Relaxed structures: V5S4

Biaxial strain was applied to V5S4 in the (100) plane. Positive strain is tensile. The atoms and the rest of the lattice relaxed, so that the only stress is the imposed one.

V5S4 (I4/m), relaxed in PBEsol (GPAW):
{"group": "I4/m", "cell": {"a": 8.881, "c": 3.126}, "sites": [["S", "8h", 0.0621, 0.2726, 0], ["V", "2a", 0, 0, 0], ["V", "8h", 0.1215, 0.7994, 0.5]]}

V5S4 (I4/m), -1.2% biaxial strain in the (100) plane, relaxed in r2SCAN (VASP):
{"group": "C2/m", "cell": {"a": 12.599, "b": 3.13, "c": 8.829, "beta": 134.23}, "sites": [["S", "4i", 0.064, 0, 0.7893], ["S", "4i", 0.23, 0.5, 0.6662], ["V", "2a", 0, 0, 0], ["V", "4i", 0.1195, 0.5, 0.321], ["V", "4i", 0.1991, 0.5, 0.0775]]}

V5S4 (I4/m), -1.2% biaxial strain in the (100) plane, relaxed in PBEsol (GPAW):
{"group": "C2/m", "cell": {"a": 12.516, "b": 3.089, "c": 8.775, "beta": 134.17}, "sites": [["S", "4i", 0.0621, 0, 0.7864], ["S", "4i", 0.2287, 0.5, 0.667], ["V", "2a", 0, 0, 0], ["V", "4i", 0.1208, 0.5, 0.3234], ["V", "4i", 0.1999, 0.5, 0.077]]}

V5S4 (I4/m), +1.2% biaxial strain in the (100) plane, relaxed in r2SCAN (VASP):
{"group": "C2/m", "cell": {"a": 12.622, "b": 3.206, "c": 8.844, "beta": 134.23}, "sites": [["S", "4i", 0.0646, 0, 0.7915], ["S", "4i", 0.2315, 0.5, 0.667], ["V", "2a", 0, 0, 0], ["V", "4i", 0.119, 0.5, 0.319], ["V", "4i", 0.1977, 0.5, 0.0767]]}

V5S4 (I4/m), +1.2% biaxial strain in the (100) plane, relaxed in PBEsol (GPAW):
{"group": "C2/m", "cell": {"a": 12.532, "b": 3.164, "c": 8.785, "beta": 134.18}, "sites": [["S", "4i", 0.0624, 0, 0.7884], ["S", "4i", 0.2304, 0.5, 0.6683], ["V", "2a", 0, 0, 0], ["V", "4i", 0.1204, 0.5, 0.3218], ["V", "4i", 0.1986, 0.5, 0.0762]]}

V5S4 (I4/m), +2.4% biaxial strain in the (100) plane, relaxed in r2SCAN (VASP):
{"group": "C2/m", "cell": {"a": 12.608, "b": 3.244, "c": 8.748, "beta": 133.47}, "sites": [["S", "4i", 0.065, 0, 0.7902], ["S", "4i", 0.2345, 0.5, 0.6698], ["V", "2a", 0, 0, 0], ["V", "4i", 0.1178, 0.5, 0.3182], ["V", "4i", 0.1957, 0.5, 0.0736]]}

V5S4 (I4/m), +2.4% biaxial strain in the (100) plane, relaxed in PBEsol (GPAW):
{"group": "C2/m", "cell": {"a": 12.515, "b": 3.201, "c": 8.692, "beta": 133.39}, "sites": [["S", "4i", 0.0628, 0, 0.7872], ["S", "4i", 0.2335, 0.5, 0.6713], ["V", "2a", 0, 0, 0], ["V", "4i", 0.1193, 0.5, 0.3213], ["V", "4i", 0.1967, 0.5, 0.0734]]}

V5S4 (I4/m), +2.4% biaxial strain in the (100) plane, other dimensions held, relaxed in r2SCAN (VASP):
{"group": "C2/m", "cell": {"a": 12.79, "b": 3.244, "c": 8.936, "beta": 134.32}, "sites": [["S", "4i", 0.0667, 0, 0.7957], ["S", "4i", 0.2338, 0.5, 0.6672], ["V", "2a", 0, 0, 0], ["V", "4i", 0.118, 0.5, 0.3168], ["V", "4i", 0.1969, 0.5, 0.0767]]}

V5S4 (I4/m), +2.4% biaxial strain in the (100) plane, other dimensions held, relaxed in PBEsol (GPAW):
{"group": "C2/m", "cell": {"a": 12.712, "b": 3.201, "c": 8.881, "beta": 134.32}, "sites": [["S", "4i", 0.064, 0, 0.7923], ["S", "4i", 0.233, 0.5, 0.669], ["V", "2a", 0, 0, 0], ["V", "4i", 0.1196, 0.5, 0.32], ["V", "4i", 0.1983, 0.5, 0.0765]]}
